Relaxed structures: EuPbTe2

In EuPbTe2, every Eu atom was replaced by Sr or Yb. Each began in the structure of EuPbTe2, and the atoms and the lattice relaxed within its symmetry.

SrPbTe2 (R-3m), relaxed in PBE (VASP):
{"group": "R-3m", "cell": {"a": 4.706, "c": 23.118}, "sites": [["Pb", "3b", 0, 0, 0.5], ["Sr", "3a", 0, 0, 0], ["Te", "6c", 0, 0, 0.2484]]}

YbPbTe2 (R-3m), held on the lattice of EuPbTe2, relaxed in PBE (VASP):
{"group": "R-3m", "cell": {"a": 4.648, "c": 22.85}, "sites": [["Pb", "3b", 0, 0, 0.5], ["Te", "6c", 0, 0, 0.2535], ["Yb", "3a", 0, 0, 0]]}
